Relaxed structures: Y2CdSe4

Hydrostatic pressure was applied to Y2CdSe4. The atoms and the lattice relaxed at each pressure.

Y2CdSe4 (Fd-3m), relaxed in LDA (GPAW):
{"group": "Fd-3m", "origin": 2, "cell": {"a": 11.479}, "sites": [["Cd", "8b", 0.125, 0.125, 0.625], ["Se", "32e", 0.0059, 0.0059, 0.2441], ["Y", "16c", 0, 0, 0]]}

Y2CdSe4 (Fd-3m), at 0.5 GPa, relaxed in LDA (GPAW):
{"group": "Fd-3m", "origin": 2, "cell": {"a": 11.451}, "sites": [["Cd", "8b", 0.125, 0.125, 0.625], ["Se", "32e", 0.0058, 0.0058, 0.2442], ["Y", "16c", 0, 0, 0]]}

Y2CdSe4 (Fd-3m), at 1 GPa, relaxed in LDA (GPAW):
{"group": "Fd-3m", "origin": 2, "cell": {"a": 11.422}, "sites": [["Cd", "8b", 0.125, 0.125, 0.625], ["Se", "32e", 0.0057, 0.0057, 0.2443], ["Y", "16c", 0, 0, 0]]}

Y2CdSe4 (Fd-3m), at 1.5 GPa, relaxed in LDA (GPAW):
{"group": "Fd-3m", "origin": 2, "cell": {"a": 11.395}, "sites": [["Cd", "8b", 0.125, 0.125, 0.625], ["Se", "32e", 0.0056, 0.0056, 0.2444], ["Y", "16c", 0, 0, 0]]}

Y2CdSe4 (Fd-3m), at 2 GPa, relaxed in LDA (GPAW):
{"group": "Fd-3m", "origin": 2, "cell": {"a": 11.368}, "sites": [["Cd", "8b", 0.125, 0.125, 0.625], ["Se", "32e", 0.0055, 0.0055, 0.2445], ["Y", "16c", 0, 0, 0]]}
